Relaxed structures: K4Cu2AsSb

One point defect at a time was put into K4Cu2AsSb: K vacancy (site 2 of 2); As-on-Cu antisite; K interstitial. The perfect cell has 32 atoms. Its lattice was held, and the atoms relaxed.

K4Cu2AsSb (Amm2), relaxed in r2SCAN:
{"group": "Amm2", "cell": {"a": 6.139, "b": 10.308, "c": 7.639}, "sites": [["As", "2b", 0.5, 0, 0.0864], ["Cu", "4c", 0.284, 0, 0.3343], ["K", "4d", 0, 0.1608, 0.0066], ["K", "4e", 0.5, 0.1735, 0.6972], ["Sb", "2a", 0, 0, 0.5712]]}

A neutral K vacancy (site 2 of 2) in K4Cu2AsSb (Amm2), 32-atom cell, spin-polarized, relaxed in r2SCAN:
31
Lattice="6.1391 0 7.6394 6.1391 0 -7.6394 0 10.3082 0" pbc="T T T"
Sb 6.108 10.264 -4.252
K 6.458 3.412 -4.051
K 6.133 6.769 -3.9
Cu 7.865 0.014 -2.457
Cu 4.353 10.239 -2.516
K 9.209 3.284 -1.554
K 9.209 6.967 -1.568
K 3.07 3.31 -1.541
K 3.07 6.919 -1.532
Sb 6.176 5.102 -0.593
As 3.07 10.228 -0.621
As 9.209 10.302 -0.582
K 0.023 8.584 -0.004
K 6.116 8.584 -0.004
K 0.187 1.641 0.095
K 5.952 1.641 0.095
Cu 7.908 5.112 1.222
Cu 10.509 5.112 1.222
Cu 1.761 5.286 1.151
Cu 4.379 5.286 1.151
K 9.209 8.508 2.332
K 9.209 1.791 2.358
K 3.07 9.011 2.405
As 3.07 5.463 3.034
As 9.209 5.124 3.13
Sb 6.17 10.264 3.387
K 5.82 3.412 3.588
K 6.145 6.769 3.74
Cu 7.926 10.239 5.124
Cu 4.413 0.014 5.183
Sb 6.103 5.102 7.046

A neutral K vacancy (site 2 of 2) in K4Cu2AsSb (Amm2), 32-atom cell, spin-polarized, relaxed in PBEsol:
31
Lattice="6.0663 0 7.5739 6.0663 0 -7.5739 0 10.2351 0" pbc="T T T"
Sb 6.039 10.193 -4.242
K 6.395 3.37 -4.006
K 6.063 6.736 -3.869
Cu 4.31 10.166 -2.495
Cu 7.768 0.016 -2.438
K 3.033 3.285 -1.537
K 9.099 3.253 -1.506
K 3.033 6.881 -1.516
K 9.099 6.922 -1.55
Sb 6.101 5.066 -0.616
As 3.033 10.16 -0.601
As 9.099 10.227 -0.561
K 0.023 8.51 -0.003
K 6.044 8.51 -0.003
K 0.19 1.643 0.098
K 5.876 1.643 0.098
Cu 1.731 5.245 1.138
Cu 4.335 5.245 1.138
Cu 7.804 5.077 1.209
Cu 10.395 5.077 1.209
K 9.099 1.783 2.349
K 9.099 8.445 2.318
K 3.033 8.939 2.385
As 3.033 5.423 3.019
As 9.099 5.089 3.113
Sb 6.094 10.193 3.332
K 5.738 3.37 3.567
K 6.069 6.736 3.705
Cu 4.365 0.016 5.136
Cu 7.823 10.166 5.079
Sb 6.031 5.066 6.958

A neutral As-on-Cu antisite in K4Cu2AsSb (Amm2), 32-atom cell, relaxed in r2SCAN:
32
Lattice="6.1391 0 7.6394 6.1391 0 -7.6394 0 10.3082 0" pbc="T T T"
Sb 6.051 0.264 -4.206
K 6.103 3.736 -3.912
K 6.214 7.002 -3.815
As 8.107 9.505 -2.722
Cu 4.221 0.069 -2.532
K 3.07 3.367 -1.48
K 9.195 3.374 -1.514
K 3.055 6.945 -1.493
K 9.23 6.829 -1.434
As 9.194 0.117 -0.601
As 2.973 10.293 -0.604
Sb 6.129 5.132 -0.532
K 6.112 1.593 -0.185
K 6.224 8.642 -0.101
K 12.234 8.707 -0.033
Cu 4.408 5.108 1.287
Cu 1.766 5.157 1.289
Cu 7.85 5.206 1.295
Cu 10.509 5.231 1.301
K 3.224 8.38 2.154
K 9.118 1.906 2.328
K 3.019 1.678 2.39
K 9.15 8.57 2.386
As 3.087 5.092 3.181
As 9.175 5.242 3.19
Sb 6.121 0.027 3.278
K 6.111 3.503 3.785
K 6.108 6.837 3.823
Cu 4.29 10.307 5.029
Cu 7.815 0.032 5.102
Sb 6.137 5.205 7.149
K 6.151 1.728 7.594

A neutral As-on-Cu antisite in K4Cu2AsSb (Amm2), 32-atom cell, relaxed in PBEsol:
32
Lattice="6.0663 0 7.5739 6.0663 0 -7.5739 0 10.2351 0" pbc="T T T"
Sb 5.979 0.253 -4.182
K 6.03 3.688 -3.876
K 6.136 6.955 -3.78
As 8.03 9.442 -2.699
Cu 4.158 0.066 -2.514
K 3.029 3.338 -1.465
K 9.092 3.341 -1.493
K 3.017 6.907 -1.481
K 9.124 6.78 -1.417
As 9.106 0.117 -0.58
Sb 6.056 5.091 -0.556
As 2.916 10.223 -0.589
K 6.041 1.588 -0.189
K 6.153 8.564 -0.107
K 12.088 8.629 -0.011
Cu 1.738 5.124 1.278
Cu 4.37 5.079 1.278
Cu 7.742 5.169 1.284
Cu 10.392 5.194 1.289
K 3.179 8.321 2.135
K 9.01 1.899 2.312
K 2.984 1.675 2.371
K 9.045 8.505 2.367
Sb 6.047 0.027 3.198
As 3.051 5.064 3.168
As 9.064 5.206 3.173
K 6.038 3.464 3.756
K 6.035 6.809 3.796
Cu 4.277 0 4.991
Cu 7.684 0.033 5.057
Sb 6.066 5.168 7.063
K 6.077 1.733 7.552

A neutral K interstitial in K4Cu2AsSb (Amm2), 32-atom cell, relaxed in r2SCAN:
33
Lattice="6.1391 0 7.6394 6.1391 0 -7.6394 0 10.3082 0" pbc="T T T"
K 6.03 6.954 -5.227
Sb 6.159 0.235 -4.542
K 6.177 3.713 -3.805
Cu 4.586 0.103 -2.572
Cu 7.81 0.317 -2.626
Cu 2.023 0.119 -2.5
K 6.715 7.855 -2.403
K 3.175 3.326 -1.578
K 9.151 3.291 -1.588
K 3.152 6.909 -1.462
K 9.463 6.782 -1.272
As 8.975 10.169 -0.637
As 3.343 10.272 -0.605
Sb 6.135 5.116 -0.388
K 6.184 1.648 0.082
K 6.074 8.614 0.612
Cu 10.447 4.902 1.141
Cu 1.932 5.103 1.201
Cu 7.957 5.197 1.308
Cu 4.391 5.318 1.389
K 3.101 2.026 2.236
K 9.221 1.928 2.272
K 9.183 8.738 2.438
K 3.118 8.778 2.427
As 9.32 5.29 3.176
As 3.006 5.435 3.265
Sb 6.176 0.159 3.591
K 6.168 3.629 3.754
K 6.206 6.851 3.883
Cu 4.189 0.106 5.135
Sb 6.235 5.113 7.111
K 6.249 8.889 7.191
K 6.133 1.737 7.487

A neutral K interstitial in K4Cu2AsSb (Amm2), 32-atom cell, relaxed in PBEsol:
33
Lattice="6.0663 0 7.5739 6.0663 0 -7.5739 0 10.2351 0" pbc="T T T"
K 5.958 6.881 -5.196
Sb 6.085 0.22 -4.549
K 6.105 3.661 -3.783
Cu 7.656 0.332 -2.585
Cu 2.006 0.123 -2.479
Cu 4.585 0.118 -2.535
K 6.63 7.811 -2.405
K 3.139 3.298 -1.558
K 9.044 3.269 -1.567
K 3.118 6.869 -1.445
K 9.353 6.745 -1.244
As 8.847 10.114 -0.621
As 3.32 10.207 -0.591
Sb 6.066 5.091 -0.454
K 6.106 1.674 0.106
K 6.009 8.549 0.603
Cu 10.314 4.856 1.129
Cu 1.924 5.053 1.187
Cu 7.815 5.167 1.299
Cu 4.392 5.274 1.374
K 3.063 2.001 2.235
K 9.111 1.912 2.264
K 3.078 8.7 2.411
K 9.073 8.67 2.429
As 9.187 5.237 3.151
As 2.999 5.379 3.237
Sb 6.099 0.154 3.55
K 6.095 3.586 3.747
K 6.129 6.815 3.861
Cu 4.127 0.107 5.094
Sb 6.162 5.08 7.038
K 6.178 8.829 7.122
K 6.063 1.745 7.423
